Relaxed structures: MoSSe

In MoSSe, every Mo atom was replaced by Nb, W or Re. Each began in the structure of MoSSe, and the atoms and the lattice relaxed within its symmetry.

ReSSe (R3m), unstable to distortion according to a learned potential, relaxed in PBE+D3(BJ) (GPAW):
{"group": "R3m", "cell": {"a": 3.123, "c": 19.115}, "sites": [["Re", "3a", 0, 0, 0.0052], ["S", "3a", 0, 0, 0.4186], ["Se", "3a", 0, 0, 0.2421]]}

NbSSe (R3m), held on the lattice of MoSSe, relaxed in PBE+D3(BJ) (GPAW):
{"group": "R3m", "cell": {"a": 3.216, "c": 18.435}, "sites": [["Nb", "3a", 0, 0, 0.0035], ["S", "3a", 0, 0, 0.4221], ["Se", "3a", 0, 0, 0.2404]]}
